Relaxed structures: ZnAl6SnN8

A uniaxial stress strained ZnAl6SnN8 along [010]. Positive strain is tensile. Indices refer to the conventional cell of the ordered crystal (Pm). The atoms and the rest of the lattice relaxed, so that the only stress is the imposed one.

ZnAl6SnN8 (Pm), -1.5% uniaxial strain along [010], relaxed in PBE (VASP):
{"group": "Pm", "cell": {"a": 5.18, "b": 6.278, "c": 5.566, "beta": 90.16}, "sites": [["Al", "1a", 0.0018, 0, 0.3221], ["Al", "1b", 0.9984, 0.5, 0.3359], ["Al", "2c", 0.5001, 0.2581, 0.1668], ["Al", "2c", 0.9981, 0.2584, 0.8388], ["N", "1a", 0.0936, 0, 0.663], ["N", "1a", 0.6279, 0, 0.3151], ["N", "1b", 0.0991, 0.5, 0.6642], ["N", "1b", 0.6316, 0.5, 0.3174], ["N", "2c", 0.1277, 0.2503, 0.1659], ["N", "2c", 0.6345, 0.2529, 0.856], ["Sn", "1a", 0.4998, 0, 0.6675], ["Zn", "1b", 0.4943, 0.5, 0.6597]]}

ZnAl6SnN8 (Pm), -3% uniaxial strain along [010], relaxed in PBE (VASP):
{"group": "Pm", "cell": {"a": 5.193, "b": 6.182, "c": 5.59, "beta": 90.17}, "sites": [["Al", "1a", 0.0011, 0, 0.3226], ["Al", "1b", 0.998, 0.5, 0.3361], ["Al", "2c", 0.4996, 0.2579, 0.1663], ["Al", "2c", 0.9975, 0.2581, 0.8393], ["N", "1a", 0.0939, 0, 0.6615], ["N", "1a", 0.6287, 0, 0.3169], ["N", "1b", 0.0998, 0.5, 0.6625], ["N", "1b", 0.6324, 0.5, 0.3197], ["N", "2c", 0.1283, 0.2504, 0.1643], ["N", "2c", 0.6353, 0.2531, 0.8579], ["Sn", "1a", 0.4987, 0, 0.6664], ["Zn", "1b", 0.4934, 0.5, 0.6588]]}

ZnAl6SnN8 (Pm), -4.5% uniaxial strain along [010], relaxed in PBE (VASP):
{"group": "Pm", "cell": {"a": 5.205, "b": 6.086, "c": 5.614, "beta": 90.19}, "sites": [["Al", "1a", 0.0004, 0, 0.3232], ["Al", "1b", 0.9976, 0.5, 0.3365], ["Al", "2c", 0.499, 0.2577, 0.1657], ["Al", "2c", 0.9969, 0.2579, 0.8398], ["N", "1a", 0.0942, 0, 0.6599], ["N", "1a", 0.6294, 0, 0.3186], ["N", "1b", 0.1006, 0.5, 0.6608], ["N", "1b", 0.6331, 0.5, 0.3218], ["N", "2c", 0.129, 0.2505, 0.1627], ["N", "2c", 0.636, 0.2534, 0.8597], ["Sn", "1a", 0.4976, 0, 0.6653], ["Zn", "1b", 0.4925, 0.5, 0.6579]]}

ZnAl6SnN8 (Pm), -4.5% uniaxial strain along [010], other dimensions held, relaxed in PBE (VASP):
{"group": "Pm", "cell": {"a": 5.167, "b": 6.086, "c": 5.541, "beta": 90.15}, "sites": [["Al", "1a", 0.0002, 0, 0.3229], ["Al", "1b", 0.998, 0.5, 0.3362], ["Al", "2c", 0.4989, 0.258, 0.1662], ["Al", "2c", 0.9971, 0.258, 0.8397], ["N", "1a", 0.0933, 0, 0.6607], ["N", "1a", 0.6292, 0, 0.3169], ["N", "1b", 0.1012, 0.5, 0.6616], ["N", "1b", 0.6334, 0.5, 0.3215], ["N", "2c", 0.1291, 0.2504, 0.1636], ["N", "2c", 0.636, 0.2538, 0.8585], ["Sn", "1a", 0.4971, 0, 0.6657], ["Zn", "1b", 0.4922, 0.5, 0.6583]]}
